Relaxed structures: SrTa4O11

In SrTa4O11, one Ta atom in 8 (site 2 of 2) was replaced by Cd, Ir or Pb. All runs used one cell of 32 atoms, in which the atoms and the lattice relaxed.

SrTa4O11 (P6322), relaxed in r2SCAN (our DFT code):
{"group": "P6_322", "cell": {"a": 6.263, "c": 12.357}, "sites": [["O", "4f", "1/3", "2/3", 0.0342], ["O", "6g", 0, 0.2448, 0], ["O", "12i", 0.0624, 0.4344, 0.6542], ["Sr", "2c", "1/3", "2/3", 0.25], ["Ta", "2d", "1/3", "2/3", 0.75], ["Ta", "6g", 0, 0.3567, 0.5]]}

SrTa4O11 (P6322), relaxed in SG4 (VASP):
{"group": "P6_322", "cell": {"a": 6.246, "c": 12.384}, "sites": [["O", "4f", "1/3", "2/3", 0.0353], ["O", "6g", 0, 0.2472, 0], ["O", "12i", 0.062, 0.434, 0.6543], ["Sr", "2c", "1/3", "2/3", 0.25], ["Ta", "2d", "1/3", "2/3", 0.75], ["Ta", "6g", 0, 0.3596, 0.5]]}

SrTa4O11 (P6322), relaxed in r2SCAN+rVV10 (our DFT code):
{"group": "P6_322", "cell": {"a": 6.244, "c": 12.341}, "sites": [["O", "4f", "1/3", "2/3", 0.0347], ["O", "6g", 0, 0.2461, 0], ["O", "12i", 0.062, 0.433, 0.6545], ["Sr", "2c", "1/3", "2/3", 0.25], ["Ta", "2d", "1/3", "2/3", 0.75], ["Ta", "6g", 0, 0.3577, 0.5]]}

SrTa4O11 (P6322), relaxed in HISS (our DFT code):
{"group": "P6_322", "cell": {"a": 6.231, "c": 12.292}, "sites": [["O", "4f", "1/3", "2/3", 0.0339], ["O", "6g", 0, 0.2457, 0], ["O", "12i", 0.0622, 0.4349, 0.6541], ["Sr", "2c", "1/3", "2/3", 0.25], ["Ta", "2d", "1/3", "2/3", 0.75], ["Ta", "6g", 0, 0.357, 0.5]]}

Cd substituting for Ta (site 2 of 2) in SrTa4O11 (P6322), 1 in 8, relaxed in r2SCAN (our DFT code):
32
Lattice="6.4415 0 0 -3.2207 5.3704 0.0085 0 0.0194 12.3342" pbc="T T T"
O 1.213 0 0
Cd 4.312 0 0
Ta 1.164 1.925 0.024
O -0.836 1.707 0.184
O -0.034 3.588 0.453
O 1.64 1.969 1.91
O 4.145 3.138 1.923
O 3.98 0.317 2.073
Ta 3.259 1.818 3.072
Sr 0.014 3.544 3.112
O 2.592 0.352 4.277
O 4.808 2.058 4.284
O 2.221 3.057 4.274
O 0.011 3.62 5.767
O 0.802 1.369 6.139
Ta 2.206 0.01 6.167
O 5.025 0.01 6.167
Ta -1.157 1.94 6.181
Ta 2.064 3.45 6.162
O 4.023 4.021 6.204
O 3.232 1.77 6.576
O -1 2.333 8.069
O 1.587 3.332 8.059
O -0.629 5.038 8.066
Sr 3.235 1.846 9.231
Ta 0.038 3.571 9.271
O 0.759 5.073 10.27
O 0.924 2.251 10.419
O -1.58 3.421 10.433
O 3.187 1.802 11.89
O 2.385 3.682 12.158
Ta -2.057 3.465 12.319

Cd substituting for Ta (site 2 of 2) in SrTa4O11 (P6322), 1 in 8, relaxed in PBEsol (our DFT code):
32
Lattice="6.4213 0 0 -3.2106 5.353 0.0042 0 0.0094 12.3307" pbc="T T T"
O 1.203 0 0
Cd 4.295 0 0
Ta 1.157 1.925 0.023
O -0.841 1.7 0.173
O -0.035 3.582 0.458
O 1.63 1.961 1.913
O 4.136 3.126 1.923
O 3.964 0.302 2.072
Ta 3.248 1.809 3.063
Sr 0.017 3.528 3.107
O 2.593 0.342 4.275
O 4.796 2.053 4.279
O 2.21 3.036 4.27
O 0.014 3.602 5.755
O 0.805 1.364 6.135
Ta 2.214 0.005 6.165
O 5.009 0.005 6.165
Ta -1.158 1.938 6.175
Ta 2.053 3.424 6.16
O 4.015 3.998 6.2
O 3.225 1.76 6.58
O -1 2.326 8.064
O 1.585 3.309 8.056
O -0.618 5.02 8.06
Sr 3.227 1.834 9.228
Ta 0.038 3.553 9.272
O 0.753 5.06 10.262
O 0.925 2.237 10.412
O -1.581 3.401 10.422
O 3.175 1.781 11.877
O 2.369 3.662 12.162
Ta -2.053 3.437 12.311

Cd substituting for Ta (site 2 of 2) in SrTa4O11 (P6322), 1 in 8, relaxed in SG4 (VASP):
32
Lattice="6.4302 0 0 -3.2151 5.3655 0.0072 0 0.0162 12.3596" pbc="T T T"
O 1.213 0 0
Cd 4.309 0 0
Ta 1.168 1.93 0.024
O -0.833 1.71 0.181
O -0.031 3.584 0.466
O 1.635 1.967 1.918
O 4.139 3.133 1.927
O 3.967 0.307 2.091
Ta 3.251 1.817 3.074
Sr 0.015 3.538 3.117
O 2.59 0.35 4.288
O 4.799 2.061 4.293
O 2.212 3.046 4.284
O 0.011 3.614 5.772
Ta 2.216 0.008 6.18
O 5.009 0.008 6.18
O 0.802 1.371 6.152
Ta -1.162 1.947 6.191
Ta 2.053 3.435 6.176
O 4.017 4.011 6.215
O 3.226 1.768 6.595
O -1.003 2.336 8.083
O 1.584 3.321 8.074
O -0.625 5.032 8.079
Sr 3.23 1.844 9.25
Ta 0.036 3.565 9.293
O 0.752 5.075 10.276
O 0.924 2.249 10.44
O -1.58 3.415 10.449
O 3.185 1.798 11.901
O 2.382 3.672 12.186
Ta -2.047 3.452 12.343

Cd substituting for Ta (site 2 of 2) in SrTa4O11 (P6322), 1 in 8, relaxed in r2SCAN+rVV10 (our DFT code):
32
Lattice="6.4188 0 0 -3.2094 5.3567 0.0065 0 0.0147 12.3049" pbc="T T T"
O 1.205 0 0
Cd 4.296 0 0
Ta 1.156 1.92 0.021
O -0.84 1.703 0.186
O -0.035 3.583 0.452
O 1.629 1.957 1.907
O 4.126 3.142 1.923
O 3.98 0.312 2.063
Ta 3.246 1.812 3.062
Sr 0.014 3.533 3.1
O 2.581 0.346 4.261
O 4.797 2.047 4.268
O 2.216 3.051 4.258
O 0.012 3.608 5.748
O 0.803 1.367 6.123
Ta 2.055 3.436 6.147
Ta 2.207 0.007 6.152
O 4.998 0.007 6.152
Ta -1.154 1.935 6.165
O 4.012 4.005 6.189
O 3.221 1.764 6.564
O 1.588 3.325 8.043
O -0.993 2.32 8.053
O -0.628 5.026 8.051
Sr 3.224 1.838 9.212
Ta 0.037 3.56 9.25
O 0.771 5.059 10.248
O 0.917 2.229 10.389
O -1.581 3.415 10.404
O 3.174 1.788 11.86
O 2.37 3.669 12.125
Ta -2.054 3.451 12.291

Cd substituting for Ta (site 2 of 2) in SrTa4O11 (P6322), 1 in 8, relaxed in HSE06 (our DFT code):
32
Lattice="6.4876 0 0 -3.2438 5.3635 0.006 0 0.0135 12.2645" pbc="T T T"
O 1.221 0 0
Cd 4.313 0 0
Ta 1.175 1.905 0.013
O -0.824 1.747 0.229
O -0.049 3.519 0.459
O 1.672 1.982 1.879
O 4.166 3.143 1.905
O 3.971 0.316 2.023
Ta 3.286 1.8 3.063
Sr 0.024 3.545 3.119
O 4.843 2.048 4.247
O 2.238 3.049 4.244
O 2.613 0.347 4.253
O 0.016 3.615 5.737
Ta 2.192 0.007 6.132
O 5.1 0.007 6.132
O 0.813 1.373 6.112
Ta -1.161 1.933 6.145
Ta 2.082 3.444 6.125
O 4.056 4.004 6.158
O 3.26 1.762 6.534
O -1.006 2.328 8.027
O 1.599 3.329 8.024
O -0.631 5.03 8.017
Sr 3.268 1.832 9.152
Ta 0.042 3.577 9.207
O 0.727 5.061 10.248
O 0.922 2.234 10.366
O -1.572 3.395 10.391
O 3.194 1.858 11.811
O 2.42 3.63 12.041
Ta -2.069 3.472 12.258

Ir substituting for Ta (site 2 of 2) in SrTa4O11 (P6322), 1 in 8, spin-polarized, relaxed in r2SCAN (our DFT code):
32
Lattice="6.3606 0 0 -3.1803 5.3232 -0.0067 0 -0.0153 12.2852" pbc="T T T"
O 1.117 0 0
Ir 4.229 0 0
Ta 1.081 1.918 0.008
O 2.247 3.766 0.027
O -0.082 3.683 0.374
O 3.997 0.341 1.873
O 1.569 1.901 1.925
O 4.125 3.081 1.915
Sr 0.018 3.53 3.04
Ta 3.186 1.797 3.054
O 2.605 0.314 4.236
O 4.788 1.985 4.238
O 2.237 3.043 4.226
O 0.043 3.562 5.716
Ta 2.244 -0.008 6.143
O 4.96 -0.008 6.143
O 0.836 1.348 6.113
Ta -1.123 1.915 6.125
Ta 2.058 3.393 6.153
O -2.345 3.96 6.165
O 3.224 1.745 6.562
O 1.608 3.323 8.04
O -0.575 4.994 8.042
O -0.943 2.265 8.053
Sr 3.199 1.778 9.239
Ta 0.006 3.511 9.224
O 0.945 2.227 10.363
O -1.611 3.407 10.354
O 0.817 4.967 10.406
O 3.098 1.624 11.904
O 5.427 1.542 12.252
Ta 4.261 3.39 12.271

Ir substituting for Ta (site 2 of 2) in SrTa4O11 (P6322), 1 in 8, spin-polarized, relaxed in PBEsol (our DFT code):
32
Lattice="6.3439 0 0 -3.1719 5.3088 -0.0084 0 -0.0193 12.2785" pbc="T T T"
O 1.11 0 0
Ir 4.213 0 0
Ta 1.075 1.917 0.009
O 2.237 3.755 0.029
O -0.083 3.676 0.373
O 3.982 0.339 1.87
O 1.562 1.901 1.924
O 4.121 3.074 1.914
Ta 3.182 1.788 3.049
Sr 0.018 3.517 3.039
O 2.603 0.307 4.232
O 4.777 1.982 4.233
O 2.228 3.034 4.22
O 0.044 3.549 5.702
Ta 2.253 -0.01 6.139
O 4.94 -0.01 6.139
O 0.838 1.346 6.109
Ta -1.123 1.916 6.124
Ta 2.049 3.373 6.146
O -2.334 3.943 6.161
O 3.216 1.741 6.568
O -0.944 2.255 8.05
O 1.605 3.308 8.037
O -0.568 4.982 8.038
Sr 3.19 1.772 9.231
Ta 0.01 3.502 9.221
O -1.61 3.389 10.346
O 0.95 2.216 10.356
O 0.81 4.95 10.4
O 3.089 1.614 11.897
O 5.409 1.535 12.241
Ta 4.247 3.372 12.261

Ir substituting for Ta (site 2 of 2) in SrTa4O11 (P6322), 1 in 8, spin-polarized, relaxed in r2SCAN+rVV10 (our DFT code):
32
Lattice="6.3404 0 0 -3.1702 5.3121 -0.0073 0 -0.0168 12.2606" pbc="T T T"
O 1.113 0 0
Ir 4.217 0 0
Ta 1.077 1.915 0.008
O 2.239 3.755 0.028
O -0.082 3.678 0.374
O 3.993 0.339 1.871
O 1.558 1.891 1.924
O 4.112 3.082 1.914
Ta 3.177 1.793 3.047
Sr 0.018 3.523 3.032
O 2.593 0.312 4.225
O 4.778 1.975 4.226
O 2.231 3.043 4.213
O 0.042 3.553 5.699
Ta 2.244 -0.008 6.13
O 4.931 -0.008 6.13
O 0.834 1.347 6.101
Ta -1.121 1.912 6.114
Ta 2.049 3.383 6.14
O -2.336 3.948 6.153
O 3.212 1.742 6.554
O -0.939 2.252 8.04
O 1.607 3.32 8.027
O -0.577 4.984 8.029
Sr 3.188 1.772 9.221
Ta 0.007 3.502 9.207
O 0.941 2.213 10.339
O -1.612 3.404 10.33
O 0.823 4.956 10.382
O 3.089 1.618 11.879
O 5.41 1.54 12.225
Ta 4.247 3.381 12.245

Ir substituting for Ta (site 2 of 2) in SrTa4O11 (P6322), 1 in 8, spin-polarized, relaxed in HISS (our DFT code):
32
Lattice="6.3301 0 0 -3.165 5.2882 -0.0088 0 -0.0202 12.216" pbc="T T T"
O 1.111 0 0
Ir 4.206 0 0
Ta 1.075 1.907 0.006
O 2.233 3.752 0.022
O -0.08 3.666 0.357
O 3.97 0.329 1.848
O 1.563 1.897 1.911
O 4.111 3.056 1.903
Ta 3.172 1.784 3.033
Sr 0.018 3.504 3.022
O 2.595 0.309 4.213
O 4.764 1.97 4.212
O 2.225 3.016 4.202
O 0.043 3.54 5.685
Ta 2.229 -0.01 6.108
O 4.942 -0.01 6.108
O 0.836 1.347 6.079
Ta -1.12 1.902 6.09
Ta 2.045 3.366 6.117
O -2.329 3.921 6.129
O 3.208 1.728 6.522
O -0.94 2.252 8.006
O 1.598 3.298 7.995
O -0.57 4.959 7.994
Sr 3.183 1.764 9.185
Ta 0.007 3.484 9.174
O 0.946 2.212 10.305
O -1.602 3.371 10.296
O 0.805 4.939 10.36
O 3.085 1.602 11.85
O 5.398 1.516 12.185
Ta 4.24 3.361 12.201

Ir substituting for Ta (site 2 of 2) in SrTa4O11 (P6322), 1 in 8, spin-polarized, relaxed in HSE06 (our DFT code):
32
Lattice="6.356 0 0 -3.178 5.3051 -0.0079 0 -0.018 12.2596" pbc="T T T"
O 1.114 0 0
Ir 4.223 0 0
Ta 1.078 1.914 0.006
O 2.241 3.759 0.025
O -0.082 3.674 0.365
O 3.99 0.334 1.859
O 1.57 1.899 1.92
O 4.125 3.069 1.911
Ta 3.182 1.792 3.046
Sr 0.019 3.515 3.033
O 2.605 0.311 4.228
O 4.784 1.978 4.228
O 2.235 3.03 4.217
O 0.045 3.552 5.705
Ta 2.236 -0.009 6.13
O 4.972 -0.009 6.13
O 0.84 1.35 6.1
Ta -1.123 1.909 6.11
Ta 2.055 3.378 6.142
O -2.338 3.937 6.152
O 3.223 1.735 6.547
O -0.943 2.257 8.035
O 1.606 3.309 8.024
O -0.573 4.976 8.024
Sr 3.197 1.772 9.219
Ta 0.004 3.495 9.206
O 0.947 2.218 10.341
O -1.608 3.388 10.332
O 0.812 4.954 10.392
O 3.096 1.613 11.887
O 5.419 1.528 12.227
Ta 4.256 3.373 12.246

Pb substituting for Ta (site 2 of 2) in SrTa4O11 (P6322), 1 in 8, spin-polarized, relaxed in r2SCAN (our DFT code):
32
Lattice="6.412 0 0 -3.206 5.4046 0.0185 0 0.0423 12.3975" pbc="T T T"
O 1.294 0 0
Pb 4.301 0 0
Ta 1.195 1.955 0.028
O -0.797 1.638 0.093
O -0.003 3.647 0.486
O 1.631 1.987 1.931
O 4.16 3.107 1.931
O 3.946 0.334 2.112
Ta 3.24 1.829 3.098
Sr -0.002 3.581 3.139
O 2.569 0.36 4.319
O 4.773 2.091 4.329
O 2.188 3.071 4.313
O -0.011 3.642 5.809
Ta 2.189 0.021 6.199
O 4.951 0.021 6.199
O 0.766 1.368 6.181
Ta 5.243 1.956 6.221
Ta 2.037 3.491 6.195
O 3.972 4.079 6.235
O 3.195 1.805 6.607
O -1.018 2.376 8.103
O 1.567 3.356 8.087
O -0.637 5.087 8.097
Sr 3.204 1.866 9.277
Ta 0.034 3.617 9.318
O 0.74 5.113 10.304
O 0.954 2.34 10.485
O -1.575 3.46 10.485
O 3.203 1.8 11.93
O 2.409 3.809 12.323
Ta -2.011 3.492 12.388

Pb substituting for Ta (site 2 of 2) in SrTa4O11 (P6322), 1 in 8, spin-polarized, relaxed in PBEsol (our DFT code):
32
Lattice="6.3949 0 0 -3.1975 5.3932 0.0166 0 0.0377 12.3966" pbc="T T T"
O 1.29 0 0
Pb 4.284 0 0
Ta 1.193 1.957 0.028
O -0.798 1.644 0.085
O -0.004 3.634 0.502
O 1.623 1.979 1.934
O 4.15 3.098 1.931
O 3.936 0.323 2.12
Ta 3.229 1.822 3.093
Sr -0.001 3.573 3.139
O 2.57 0.354 4.321
O 4.761 2.094 4.327
O 2.175 3.053 4.312
O -0.01 3.635 5.803
Ta 2.192 0.019 6.198
O 4.943 0.019 6.198
O 0.767 1.369 6.182
Ta 5.226 1.96 6.218
Ta 2.028 3.471 6.195
O 3.964 4.062 6.231
O 3.187 1.795 6.61
O -1.022 2.378 8.101
O 1.563 3.337 8.086
O -0.627 5.077 8.093
Sr 3.196 1.857 9.274
Ta 0.032 3.609 9.32
O 0.739 5.108 10.293
O 0.953 2.333 10.483
O -1.574 3.451 10.479
O 3.194 1.797 11.912
O 2.4 3.787 12.328
Ta -2.004 3.474 12.385

Pb substituting for Ta (site 2 of 2) in SrTa4O11 (P6322), 1 in 8, spin-polarized, relaxed in r2SCAN+rVV10 (our DFT code):
32
Lattice="6.3913 0 0 -3.1957 5.3911 0.0174 0 0.0396 12.3712" pbc="T T T"
O 1.29 0 0
Pb 4.285 0 0
Ta 1.189 1.951 0.026
O -0.799 1.636 0.093
O -0.004 3.638 0.489
O 1.62 1.974 1.929
O 4.143 3.108 1.929
O 3.946 0.33 2.106
Ta 3.228 1.824 3.09
Sr -0.001 3.57 3.131
O 2.558 0.355 4.304
O 4.762 2.08 4.315
O 2.184 3.067 4.299
O -0.01 3.629 5.792
Ta 2.191 0.02 6.186
O 4.922 0.02 6.186
O 0.768 1.365 6.166
Ta 5.224 1.951 6.207
Ta 2.029 3.479 6.182
O 3.963 4.065 6.222
O 3.185 1.802 6.597
O -1.011 2.364 8.09
O 1.567 3.35 8.073
O -0.638 5.076 8.085
Sr 3.194 1.861 9.258
Ta 0.032 3.607 9.298
O 0.75 5.101 10.283
O 0.947 2.323 10.459
O -1.576 3.456 10.46
O 3.192 1.792 11.899
O 2.397 3.794 12.296
Ta -2.006 3.48 12.362
